Relaxed structures: NaBF4

A uniaxial stress strained NaBF4 along [001]. Positive strain is tensile. The atoms and the rest of the lattice relaxed, so that the only stress is the imposed one.

NaBF4 (Cmcm), relaxed in LDA (CP2K):
{"group": "Cmcm", "cell": {"a": 6.626, "b": 5.956, "c": 6.676}, "sites": [["B", "4c", 0, 0.1484, 0.75], ["F", "8f", 0, 0.2873, 0.5804], ["F", "8g", 0.1714, 0.0105, 0.75], ["Na", "4c", 0, 0.3519, 0.25]]}

NaBF4 (Cmcm), -1.2% uniaxial strain along [001], relaxed in PBEsol (VASP):
{"group": "Cmcm", "cell": {"a": 6.829, "b": 6.194, "c": 6.752}, "sites": [["B", "4c", 0, 0.1541, 0.75], ["F", "8f", 0, 0.2888, 0.5814], ["F", "8g", 0.1676, 0.0217, 0.75], ["Na", "4c", 0, 0.3509, 0.25]]}

NaBF4 (Cmcm), +1.2% uniaxial strain along [001], relaxed in PBEsol (VASP):
{"group": "Cmcm", "cell": {"a": 6.829, "b": 6.148, "c": 6.917}, "sites": [["B", "4c", 0, 0.1563, 0.75], ["F", "8f", 0, 0.2909, 0.5847], ["F", "8g", 0.1675, 0.0223, 0.75], ["Na", "4c", 0, 0.3471, 0.25]]}

NaBF4 (Cmcm), +1.2% uniaxial strain along [001], relaxed in LDA (CP2K):
{"group": "Cmcm", "cell": {"a": 6.626, "b": 5.941, "c": 6.757}, "sites": [["B", "4c", 0, 0.1491, 0.75], ["F", "8f", 0, 0.2877, 0.5819], ["F", "8g", 0.1714, 0.0107, 0.75], ["Na", "4c", 0, 0.3514, 0.25]]}

NaBF4 (Cmcm), +2.4% uniaxial strain along [001], relaxed in PBEsol (VASP):
{"group": "Cmcm", "cell": {"a": 6.829, "b": 6.127, "c": 6.999}, "sites": [["B", "4c", 0, 0.157, 0.75], ["F", "8f", 0, 0.2917, 0.5864], ["F", "8g", 0.1675, 0.0222, 0.75], ["Na", "4c", 0, 0.3461, 0.25]]}

NaBF4 (Cmcm), +2.4% uniaxial strain along [001], relaxed in LDA (CP2K):
{"group": "Cmcm", "cell": {"a": 6.627, "b": 5.929, "c": 6.837}, "sites": [["B", "4c", 0, 0.1503, 0.75], ["F", "8f", 0, 0.2887, 0.5835], ["F", "8g", 0.1713, 0.0114, 0.75], ["Na", "4c", 0, 0.3504, 0.25]]}

NaBF4 (Cmcm), +2.4% uniaxial strain along [001], other dimensions held, relaxed in PBEsol (VASP):
{"group": "Cmcm", "cell": {"a": 6.829, "b": 6.17, "c": 6.999}, "sites": [["B", "4c", 0, 0.1583, 0.75], ["F", "8f", 0, 0.2922, 0.5864], ["F", "8g", 0.1675, 0.0245, 0.75], ["Na", "4c", 0, 0.3454, 0.25]]}

NaBF4 (Cmcm), +2.4% uniaxial strain along [001], other dimensions held, relaxed in LDA (CP2K):
{"group": "Cmcm", "cell": {"a": 6.624, "b": 5.96, "c": 6.837}, "sites": [["B", "4c", 0, 0.1508, 0.75], ["F", "8f", 0, 0.2886, 0.5836], ["F", "8g", 0.1714, 0.0125, 0.75], ["Na", "4c", 0, 0.3504, 0.25]]}
